Computed properties of SrCaHf2O6 (I-42m)

SrCaHf2O6 was modelled from SrTiO3 (I4/mcm) by replacing 50% of the Sr by Ca in an ordered pattern, then replacing Ti by Hf.

Method
PBE: plane-wave DFT (our DFT code), gave the structure
HSE06: hybrid DFT (our DFT code), at the PBE geometry
SevenNet-l3i5: machine-learned potential, relaxed for itself

Computing times, on virtual CPUs of a shared Intel Xeon (Granite Rapids) server
Method | k-points | One run
PBE (our DFT code) | 6×6×6 | 37 s on 1 CPU
r2SCAN (our DFT code) | 6×6×6 | 56 s on 1 CPU
HSE06 (our DFT code) | 4×4×4 | 2.3 min on 2 CPUs
SevenNet-l3i5 | n/a | 1 s on 1 CPU
One run is the wall time to compute the 10-atom cell from scratch, at fixed geometry with those k-points, plus any analysis of its bands, orbitals and charges, which differs between methods.

A machine-learned potential finds that this structure, once disturbed, distorts and gains at least 14 meV per atom.

Structure
data_SrCaHf2O6
_symmetry_space_group_name_H-M 'I-42m'
_symmetry_Int_Tables_number 121
_cell_length_a 5.722
_cell_length_b 5.722
_cell_length_c 8.303
_cell_angle_alpha 90
_cell_angle_beta 90
_cell_angle_gamma 90
loop_
_atom_site_label
_atom_site_fract_x
_atom_site_fract_y
_atom_site_fract_z
O1 0.3156 0.3156 0.2381
O2 0 0.5 0
Hf1 0 0.5 0.25
Ca1 0 0 0.5
Sr1 0 0 0

Ca has 8 O at 2.48 to 2.86 Å.

Properties
Band gap (eV): PBE gives 4.19, HSE06 gives 5.78
Formation energy (eV/atom): PBE gives −3.300, SevenNet-l3i5 gives −3.370
Volume per atom (Å³): PBE gives 13.59, SevenNet-l3i5 gives 13.51
Harmonic-mean electron mass (m_e): PBE gives 0.846
Harmonic-mean hole mass (m_e): PBE gives 0.92
Highest TO phonon at Γ (cm⁻¹): PBE gives 801, SevenNet-l3i5 gives 805

In PBE the gap is direct; the valence edge is mainly O p; the conduction edge is mainly Hf d. In VASP, PBE gives a harmonic-mean hole mass of 1.04 m_e.

Stability
At 0 K, PBE finds it unstable, with imaginary vibration at the zone centre (down to 130i cm⁻¹).